Relaxed structures: LaRh2PtB

One point defect at a time was put into LaRh2PtB: B vacancy; Pt vacancy; N interstitial. The perfect cell has 30 atoms. Its lattice was held, and the atoms relaxed.

A neutral B vacancy in LaRh2PtB (P4/mmm), 30-atom cell, relaxed in r2SCAN:
{"group": "C2/m", "cell": {"a": 12.125, "b": 8.638, "c": 9.629, "beta": 109.22}, "sites": [["B", "2a", 0, 0, 0], ["B", "4i", 0.1602, 0.5, 0.6795], ["B", "4i", 0.1771, 0, 0.6707], ["La", "4e", 0.25, 0.25, 0], ["La", "8j", 0.0828, 0.2522, 0.3298], ["Pt", "2c", 0, 0, 0.5], ["Pt", "2d", 0, 0.5, 0.5], ["Pt", "4i", 0.1593, 0.5, 0.1579], ["Pt", "4i", 0.1671, 0, 0.1688], ["Rh", "4g", 0, 0.2458, 0], ["Rh", "4i", 0.0807, 0.5, 0.839], ["Rh", "4i", 0.084, 0, 0.8294], ["Rh", "4i", 0.2499, 0.5, 0.5049], ["Rh", "8j", 0.1651, 0.2493, 0.6636]]}

A neutral B vacancy in LaRh2PtB (P4/mmm), 30-atom cell, relaxed in PBEsol:
{"group": "C2/m", "cell": {"a": 12.034, "b": 8.559, "c": 9.548, "beta": 109.04}, "sites": [["B", "2a", 0, 0, 0], ["B", "4i", 0.1606, 0.5, 0.6787], ["B", "4i", 0.177, 0, 0.671], ["La", "4e", 0.25, 0.25, 0], ["La", "8j", 0.0827, 0.2522, 0.3298], ["Pt", "2c", 0, 0, 0.5], ["Pt", "2d", 0, 0.5, 0.5], ["Pt", "4i", 0.1586, 0.5, 0.1573], ["Pt", "4i", 0.1669, 0, 0.1684], ["Rh", "4g", 0, 0.2478, 0], ["Rh", "4i", 0.0805, 0.5, 0.8396], ["Rh", "4i", 0.084, 0, 0.83], ["Rh", "4i", 0.2497, 0.5, 0.5051], ["Rh", "8j", 0.1654, 0.2493, 0.6639]]}

A neutral Pt vacancy in LaRh2PtB (P4/mmm), 30-atom cell, relaxed in r2SCAN:
{"group": "C2/m", "cell": {"a": 12.125, "b": 8.638, "c": 9.629, "beta": 109.22}, "sites": [["B", "2c", 0, 0, 0.5], ["B", "2d", 0, 0.5, 0.5], ["B", "4i", 0.1542, 0.5, 0.1512], ["B", "4i", 0.1676, 0, 0.1654], ["La", "4f", 0.25, 0.25, 0.5], ["La", "8j", 0.0752, 0.2642, 0.8414], ["Pt", "2a", 0, 0, 0], ["Pt", "4i", 0.1616, 0, 0.6739], ["Pt", "4i", 0.1645, 0.5, 0.669], ["Rh", "4h", 0, 0.2527, 0.5], ["Rh", "4i", 0.0831, 0, 0.3285], ["Rh", "4i", 0.0939, 0.5, 0.3354], ["Rh", "4i", 0.242, 0, 0.991], ["Rh", "8j", 0.1776, 0.2546, 0.1709]]}

A neutral Pt vacancy in LaRh2PtB (P4/mmm), 30-atom cell, relaxed in PBEsol:
{"group": "C2/m", "cell": {"a": 12.034, "b": 8.559, "c": 9.548, "beta": 109.04}, "sites": [["B", "2c", 0, 0, 0.5], ["B", "2d", 0, 0.5, 0.5], ["B", "4i", 0.1525, 0.5, 0.1499], ["B", "4i", 0.1675, 0, 0.1656], ["La", "4f", 0.25, 0.25, 0.5], ["La", "8j", 0.0751, 0.2643, 0.8414], ["Pt", "2a", 0, 0, 0], ["Pt", "4i", 0.1628, 0, 0.6748], ["Pt", "4i", 0.1646, 0.5, 0.6688], ["Rh", "4h", 0, 0.2519, 0.5], ["Rh", "4i", 0.0828, 0, 0.3292], ["Rh", "4i", 0.0935, 0.5, 0.3364], ["Rh", "4i", 0.242, 0, 0.9912], ["Rh", "8j", 0.1774, 0.2537, 0.1709]]}

A neutral N interstitial in LaRh2PtB (P4/mmm), 30-atom cell, relaxed in r2SCAN:
31
Lattice="4.3192 4.3192 4.2542 4.3192 -4.3192 4.2542 8.6385 0 -4.2542" pbc="T T T"
Rh 6.487 -0.054 -2.18
B 10.722 2.175 -2.054
Pt 6.482 1.987 -0.239
Pt 10.859 -2.164 -0.073
La 4.237 -0.048 -0.096
Pt 6.496 -2.032 0.035
La 8.716 0.023 -0.041
Pt 10.856 2.208 0.034
N 7.26 3.084 1.403
B 10.725 -2.223 1.995
Rh 6.579 0.174 2.005
Rh 12.984 2.181 2.049
Rh 12.947 -2.176 2.072
Rh 4.238 -2.122 2.064
Rh 8.613 -2.059 2.105
Rh 10.842 -0.054 2.106
Rh 2.152 0 2.11
B 6.396 -1.774 2.239
Rh 4.238 2.015 2.208
Rh 8.839 2.011 2.215
B 10.868 2.086 2.185
B 6.26 2.506 2.179
La 4.339 -0.048 4.221
La 12.976 0.051 4.186
Pt 6.494 1.947 4.223
La 4.381 4.303 4.225
La 8.767 -0.078 4.339
Pt 6.525 -2.134 4.362
B 6.46 2.178 6.313
Rh 6.534 0.006 6.384
Rh 10.754 0.5 6.466

A neutral N interstitial in LaRh2PtB (P4/mmm), 30-atom cell, relaxed in PBEsol:
31
Lattice="4.2797 4.2795 4.2297 4.2797 -4.2795 4.2297 8.5595 0 -4.2298" pbc="T T T"
Rh 6.413 -0.054 -2.158
Pt 6.429 1.968 -0.234
Pt 10.751 -2.108 -0.08
La 4.211 -0.032 -0.064
Pt 6.435 -2.049 0.038
La 0.028 -0.002 -0.007
La 8.618 0.017 -0.029
Pt 10.728 2.179 0.029
N 7.225 3.054 1.369
B 10.648 -2.199 1.979
Rh 6.506 0.151 2.023
Rh 12.87 2.178 2.042
Rh 4.228 -2.087 2.102
Rh 8.538 -2.071 2.088
Rh 12.826 -2.15 2.063
Rh 10.733 -0.051 2.1
Rh 2.131 0.016 2.1
B 6.23 2.396 2.106
B 14.91 -2.114 2.172
B 6.379 -1.83 2.191
Rh 4.192 2.042 2.197
Rh 8.748 1.995 2.214
B 10.771 2.075 2.163
La 4.292 -0.007 4.209
La 12.869 0.057 4.151
Pt 6.444 1.986 4.188
Pt 6.419 -2.094 4.312
La 8.673 -0.074 4.316
Rh 6.473 0.021 6.33
B 6.42 2.166 6.268
Rh 10.646 0.415 6.464
